Computed properties of Ti4Co3IrBi4 (P-43m)

Ti4Co3IrBi4 was modelled from TiIrAs (F-43m) by replacing 75% of the Ir by Co in an ordered pattern, then replacing As by Bi.

The geometry is from HSE06 (VASP, 450 eV cutoff) under symmetry constraints. Single-point runs followed with G0W0@HSE06 (VASP). Values from r2SCAN (VASP) follow a separate relaxation.

Computing times, on virtual CPUs of a shared Intel Xeon server
Method | k-points | One run
HSE06 (VASP) | 2×2×2 | 6.4 min on 8 CPUs
r2SCAN (VASP) | 5×5×5 | 4.2 min on 2 CPUs
mBJ (VASP) | 5×5×5 | 23 min on 1 CPU
TASK (VASP) | 5×5×5 | 49 min on 1 CPU
RS-DDH (VASP) | 3×3×3 | 4.7 min on 16 CPUs
G0W0@HSE06 (VASP) | 2×2×2 | 40 min on 16 CPUs
evGW0@r2SCAN (VASP) | 2×2×2 | 13 min on 16 CPUs
One run is the wall time to compute the 12-atom cell from scratch, at fixed geometry with those k-points, plus any analysis of its bands, orbitals and charges, which differs between methods. One run of RS-DDH (VASP) leaves out the run for its permittivity. Semilocal runs correct the energies, forces and stresses of HSE06 (VASP) for a coarse k-mesh, and a single run's time leaves them out.

The G0W0@HSE06 gap is rough, as its basis and k-mesh aren't fully converged. The properties listed below are for a state with no moment on Co. Spin-orbit coupling is left out of the properties listed below, though the crystal holds Bi and Ir. Optical values are for the mean permittivity over polarisations, from direct transitions, broadened by 0.1 eV or more, and lack excitons, local fields and phonons. They have a k-mesh of their own (8×8×8), which can leave them a few per cent off. For G0W0@HSE06 they come from the transitions of r2SCAN, all moved by the difference between the direct gaps, which can jump by a few tenths of an eV where that gap changes its k-point or its bands. For HSE06 they come from its own bands, often on a coarser mesh. The onset of absorption is not the band gap. In tests on known crystals, it was typically 23% too low in PBEsol and 8% too low in r2SCAN, but 9% too high with the hybrid HSE06. The HSE06 k-mesh is coarse, which can put its gap about 0.1 eV off.

data_Ti4Co3IrBi4
_symmetry_space_group_name_H-M 'P-43m'
_symmetry_Int_Tables_number 215
_cell_length_a 6.025
_cell_length_b 6.025
_cell_length_c 6.025
_cell_angle_alpha 90
_cell_angle_beta 90
_cell_angle_gamma 90
loop_
_atom_site_label
_atom_site_fract_x
_atom_site_fract_y
_atom_site_fract_z
Ti1 0.2498 0.2498 0.2498
Bi1 0.2595 0.2595 0.7405
Co1 0 0.5 0.5
Ir1 0 0 0

At 0 K, the machine-learned potential PET-OMat-S finds no imaginary vibration at the zone centre.

Property | Method and value
Band gap (eV) | HSE06 gives 0.88, G0W0@HSE06 gives 1.21, r2SCAN gives 0.74
Formation energy (eV/atom) | HSE06 gives −0.330, r2SCAN gives −0.352
Volume per atom (Å³) | HSE06 gives 18.22, r2SCAN gives 18.63
Onset of strong absorption (10 per μm), in eV | HSE06 gives 2.21, G0W0@HSE06 gives 2.27, r2SCAN gives 1.66

In HSE06 the gap is direct; the valence edge is mainly Ti d; the conduction edge is mainly Co d and Ti d. The self-consistent evGW0@r2SCAN in the program VASP gives a band gap of 1.13 eV. LDA+U in the program VASP disagrees on the band gap, giving 0.42 eV.